Relaxed structures: In2AlAsSb2

In In2AlAsSb2, one In atom in 8 (next to 1 As and 3 Sb) was replaced by Zn, Cd or Sn. All runs used one cell of 24 atoms, in which the atoms and the lattice relaxed.

Zn substituting for In (next to 1 As and 3 Sb) in In2AlAsSb2 (P3m1), 1 in 8, relaxed in PBE (VASP):
{"group": "P3m1", "cell": {"a": 8.886, "c": 11.012}, "sites": [["Al", "1c", "2/3", "1/3", 0.3314], ["Al", "3d", 0.1659, 0.3319, 0.3357], ["As", "1a", 0, 0, 0.9057], ["As", "3d", 0, 0.5, 0.9163], ["In", "1b", "1/3", "2/3", 0.9956], ["In", "3d", 0.0067, 0.5033, 0.6746], ["In", "3d", 0.3284, 0.1642, 0.9911], ["Sb", "1b", "1/3", "2/3", 0.258], ["Sb", "1c", "2/3", "1/3", 0.5759], ["Sb", "3d", 0.1563, 0.3125, 0.5794], ["Sb", "3d", 0.3326, 0.1663, 0.2527], ["Zn", "1a", 0, 0, 0.6833]]}

Cd substituting for In (next to 1 As and 3 Sb) in In2AlAsSb2 (P3m1), 1 in 8, relaxed in PBE (VASP):
{"group": "P3m1", "cell": {"a": 8.922, "c": 11.109}, "sites": [["Al", "1c", "2/3", "1/3", 0.3348], ["Al", "3d", 0.1672, 0.3344, 0.332], ["As", "1a", 0, 0, 0.9204], ["As", "3d", 0.5003, 0.0005, 0.9157], ["Cd", "1a", 0, 0, 0.6852], ["In", "1b", "1/3", "2/3", 0.992], ["In", "3d", 0.0038, 0.5019, 0.6755], ["In", "3d", 0.3319, 0.166, 0.9948], ["Sb", "1b", "1/3", "2/3", 0.2514], ["Sb", "1c", "2/3", "1/3", 0.5773], ["Sb", "3d", 0.1635, 0.327, 0.5736], ["Sb", "3d", 0.3346, 0.1673, 0.2546]]}

Sn substituting for In (next to 1 As and 3 Sb) in In2AlAsSb2 (P3m1), 1 in 8, relaxed in PBE (VASP):
{"group": "P3m1", "cell": {"a": 9.019, "c": 11.044}, "sites": [["Al", "1c", "2/3", "1/3", 0.3302], ["Al", "3d", 0.1661, 0.3321, 0.3308], ["As", "1a", 0, 0, 0.9168], ["As", "3d", 0.0008, 0.5004, 0.9195], ["In", "1b", "1/3", "2/3", 0.9947], ["In", "3d", 0.3349, 0.1674, 0.9925], ["In", "3d", 0.5024, 0.0049, 0.6784], ["Sb", "1b", "1/3", "2/3", 0.2572], ["Sb", "1c", "2/3", "1/3", 0.5743], ["Sb", "3d", 0.1698, 0.3395, 0.5759], ["Sb", "3d", 0.3329, 0.1665, 0.2546], ["Sn", "1a", 0, 0, 0.6719]]}
